Relaxed structures: Mg3Zn2CdO6

In Mg3Zn2CdO6, one Zn atom in 6 was replaced by Li, Cu or Ga. All runs used one cell of 36 atoms, in which the atoms and the lattice relaxed.

Mg3Zn2CdO6 (P31m), relaxed in r2SCAN:
{"group": "P31m", "cell": {"a": 5.746, "c": 5.236}, "sites": [["Cd", "1a", 0, 0, 0.51], ["Mg", "3c", 0, 0.6594, 0.0072], ["O", "1a", 0, 0, 0.0831], ["O", "2b", "1/3", "2/3", 0.1218], ["O", "3c", 0, 0.6368, 0.6308], ["Zn", "2b", "1/3", "2/3", 0.4997]]}

Mg3Zn2CdO6 (P31m), relaxed in r2SCAN+rVV10:
{"group": "P31m", "cell": {"a": 5.732, "c": 5.22}, "sites": [["Cd", "1a", 0, 0, 0.5102], ["Mg", "3c", 0, 0.6594, 0.0074], ["O", "1a", 0, 0, 0.0828], ["O", "2b", "1/3", "2/3", 0.1215], ["O", "3c", 0, 0.6367, 0.6308], ["Zn", "2b", "1/3", "2/3", 0.4996]]}

Li substituting for Zn in Mg3Zn2CdO6 (P31m), 1 in 6, relaxed in r2SCAN:
{"group": "R3", "cell": {"a": 9.911, "c": 15.692}, "sites": [["Cd", "9b", 0.0006, 0.673, 0.2811], ["Li", "3a", 0, 0, 0.2755], ["Mg", "9b", 0.1043, 0.2166, 0.1152], ["Mg", "9b", 0.1054, 0.2184, 0.4458], ["Mg", "9b", 0.1071, 0.2206, 0.7805], ["O", "3a", 0, 0, 0.1501], ["O", "3a", 0, 0, 0.4867], ["O", "3a", 0, 0, 0.8188], ["O", "9b", 0.0006, 0.6668, 0.1388], ["O", "9b", 0.0009, 0.3336, 0.4854], ["O", "9b", 0.0888, 0.2119, 0.3212], ["O", "9b", 0.0903, 0.2121, 0.9875], ["O", "9b", 0.0933, 0.2133, 0.6542], ["Zn", "3a", 0, 0, 0.6114], ["Zn", "3a", 0, 0, 0.945], ["Zn", "9b", 0.0011, 0.3359, 0.9445]]}

Li substituting for Zn in Mg3Zn2CdO6 (P31m), 1 in 6, relaxed in PBEsol:
{"group": "R3", "cell": {"a": 9.92, "c": 15.672}, "sites": [["Cd", "9b", 0.0009, 0.6728, 0.2812], ["Li", "3a", 0, 0, 0.275], ["Mg", "9b", 0.1046, 0.2168, 0.1154], ["Mg", "9b", 0.1058, 0.2187, 0.446], ["Mg", "9b", 0.1073, 0.2206, 0.7809], ["O", "3a", 0, 0, 0.1501], ["O", "3a", 0, 0, 0.4867], ["O", "3a", 0, 0, 0.8189], ["O", "9b", 0.0006, 0.6668, 0.1394], ["O", "9b", 0.0008, 0.3335, 0.4854], ["O", "9b", 0.0896, 0.2122, 0.3207], ["O", "9b", 0.0911, 0.2126, 0.987], ["O", "9b", 0.0936, 0.2134, 0.6539], ["Zn", "3a", 0, 0, 0.6113], ["Zn", "3a", 0, 0, 0.945], ["Zn", "9b", 0.0012, 0.3361, 0.9444]]}

Li substituting for Zn in Mg3Zn2CdO6 (P31m), 1 in 6, relaxed in r2SCAN+rVV10:
{"group": "R3", "cell": {"a": 9.887, "c": 15.636}, "sites": [["Cd", "9b", 0.0005, 0.6731, 0.6146], ["Li", "3a", 0, 0, 0.6088], ["Mg", "9b", 0.1042, 0.2167, 0.4487], ["Mg", "9b", 0.1053, 0.2182, 0.7791], ["Mg", "9b", 0.1072, 0.2206, 0.1139], ["O", "3a", 0, 0, 0.152], ["O", "3a", 0, 0, 0.4838], ["O", "3a", 0, 0, 0.82], ["O", "9b", 0.0007, 0.6667, 0.472], ["O", "9b", 0.0011, 0.3336, 0.8186], ["O", "9b", 0.0882, 0.2112, 0.6543], ["O", "9b", 0.0901, 0.212, 0.3209], ["O", "9b", 0.0935, 0.2133, 0.9875], ["Zn", "3a", 0, 0, 0.2783], ["Zn", "3a", 0, 0, 0.9448], ["Zn", "9b", 0.001, 0.3358, 0.2778]]}

Cu substituting for Zn in Mg3Zn2CdO6 (P31m), 1 in 6, spin-polarized, relaxed in r2SCAN:
{"group": "R3", "cell": {"a": 9.928, "c": 15.771}, "sites": [["Cd", "9b", 0.0007, 0.6651, 0.2807], ["Cu", "3a", 0, 0, 0.6089], ["Mg", "9b", 0.1055, 0.2187, 0.7808], ["Mg", "9b", 0.1064, 0.2198, 0.4457], ["Mg", "9b", 0.1065, 0.2202, 0.1137], ["O", "3a", 0, 0, 0.1517], ["O", "3a", 0, 0, 0.4819], ["O", "3a", 0, 0, 0.8203], ["O", "9b", 0.0002, 0.334, 0.1521], ["O", "9b", 0.0005, 0.6667, 0.4724], ["O", "9b", 0.0893, 0.2102, 0.656], ["O", "9b", 0.0913, 0.2132, 0.9886], ["O", "9b", 0.0925, 0.2131, 0.3207], ["Zn", "3a", 0, 0, 0.2775], ["Zn", "3a", 0, 0, 0.9455], ["Zn", "9b", 0.001, 0.3342, 0.2774]]}

Cu substituting for Zn in Mg3Zn2CdO6 (P31m), 1 in 6, spin-polarized, relaxed in PBEsol:
{"group": "R3", "cell": {"a": 9.936, "c": 15.74}, "sites": [["Cd", "9b", 0.0009, 0.6651, 0.2807], ["Cu", "3a", 0, 0, 0.6089], ["Mg", "9b", 0.1058, 0.2188, 0.7811], ["Mg", "9b", 0.1066, 0.2198, 0.4461], ["Mg", "9b", 0.1068, 0.2203, 0.114], ["O", "3a", 0, 0, 0.1518], ["O", "3a", 0, 0, 0.482], ["O", "3a", 0, 0, 0.8203], ["O", "9b", 0.0001, 0.3339, 0.152], ["O", "9b", 0.0005, 0.6667, 0.4729], ["O", "9b", 0.0897, 0.2104, 0.6554], ["O", "9b", 0.0918, 0.2134, 0.9881], ["O", "9b", 0.0929, 0.2134, 0.3203], ["Zn", "3a", 0, 0, 0.2775], ["Zn", "3a", 0, 0, 0.9454], ["Zn", "9b", 0.0009, 0.3341, 0.2773]]}

Cu substituting for Zn in Mg3Zn2CdO6 (P31m), 1 in 6, spin-polarized, relaxed in r2SCAN+rVV10:
{"group": "R3", "cell": {"a": 9.902, "c": 15.725}, "sites": [["Cd", "9b", 0.0007, 0.6648, 0.9474], ["Cu", "3a", 0, 0, 0.2753], ["Mg", "9b", 0.1055, 0.2187, 0.4476], ["Mg", "9b", 0.1065, 0.2198, 0.1123], ["Mg", "9b", 0.1065, 0.2202, 0.7805], ["O", "3a", 0, 0, 0.1484], ["O", "3a", 0, 0, 0.487], ["O", "3a", 0, 0, 0.8183], ["O", "9b", 0.0002, 0.3341, 0.8187], ["O", "9b", 0.0005, 0.6667, 0.1391], ["O", "9b", 0.089, 0.2099, 0.3227], ["O", "9b", 0.0912, 0.2132, 0.6553], ["O", "9b", 0.0925, 0.2131, 0.9873], ["Zn", "3a", 0, 0, 0.6122], ["Zn", "3a", 0, 0, 0.9441], ["Zn", "9b", 0.0011, 0.3342, 0.9441]]}

Ga substituting for Zn in Mg3Zn2CdO6 (P31m), 1 in 6, relaxed in r2SCAN:
{"group": "R3", "cell": {"a": 9.968, "c": 15.741}, "sites": [["Cd", "9b", 0.0046, 0.6712, 0.0522], ["Ga", "3a", 0, 0, 0.7207], ["Mg", "9b", 0.219, 0.1054, 0.2202], ["Mg", "9b", 0.2194, 0.4465, 0.2195], ["Mg", "9b", 0.2195, 0.4446, 0.5529], ["O", "3a", 0, 0, 0.1815], ["O", "3a", 0, 0, 0.5166], ["O", "3a", 0, 0, 0.8405], ["O", "9b", 0.0005, 0.3336, 0.5153], ["O", "9b", 0.0006, 0.6678, 0.1954], ["O", "9b", 0.2019, 0.0862, 0.6806], ["O", "9b", 0.2085, 0.4558, 0.0119], ["O", "9b", 0.2114, 0.0907, 0.0105], ["Zn", "3a", 0, 0, 0.0562], ["Zn", "3a", 0, 0, 0.3901], ["Zn", "9b", 0.0027, 0.335, 0.7229]]}

Ga substituting for Zn in Mg3Zn2CdO6 (P31m), 1 in 6, relaxed in PBEsol:
{"group": "R3", "cell": {"a": 9.975, "c": 15.723}, "sites": [["Cd", "9b", 0.0044, 0.6707, 0.6144], ["Ga", "3a", 0, 0, 0.2794], ["Mg", "9b", 0.1058, 0.2191, 0.78], ["Mg", "9b", 0.1066, 0.2204, 0.4476], ["Mg", "9b", 0.1084, 0.2222, 0.114], ["O", "3a", 0, 0, 0.1592], ["O", "3a", 0, 0, 0.4833], ["O", "3a", 0, 0, 0.8184], ["O", "9b", 0, 0.3329, 0.1514], ["O", "9b", 0.001, 0.6671, 0.4719], ["O", "9b", 0.0871, 0.203, 0.3192], ["O", "9b", 0.0872, 0.2113, 0.6542], ["O", "9b", 0.0912, 0.2116, 0.989], ["Zn", "3a", 0, 0, 0.6097], ["Zn", "3a", 0, 0, 0.9436], ["Zn", "9b", 0.0009, 0.3314, 0.9436]]}

Ga substituting for Zn in Mg3Zn2CdO6 (P31m), 1 in 6, relaxed in r2SCAN+rVV10:
{"group": "R3", "cell": {"a": 9.943, "c": 15.692}, "sites": [["Cd", "9b", 0.0002, 0.6621, 0.2813], ["Ga", "3a", 0, 0, 0.2794], ["Mg", "9b", 0.1054, 0.2189, 0.7799], ["Mg", "9b", 0.1063, 0.2203, 0.4472], ["Mg", "9b", 0.1083, 0.222, 0.1139], ["O", "3a", 0, 0, 0.1593], ["O", "3a", 0, 0, 0.4832], ["O", "3a", 0, 0, 0.8184], ["O", "9b", 0.0002, 0.333, 0.1513], ["O", "9b", 0.0012, 0.6672, 0.4712], ["O", "9b", 0.0858, 0.2107, 0.6548], ["O", "9b", 0.0864, 0.2021, 0.3194], ["O", "9b", 0.0907, 0.2114, 0.9895], ["Zn", "3a", 0, 0, 0.6098], ["Zn", "3a", 0, 0, 0.9438], ["Zn", "9b", 0.0012, 0.3318, 0.9438]]}
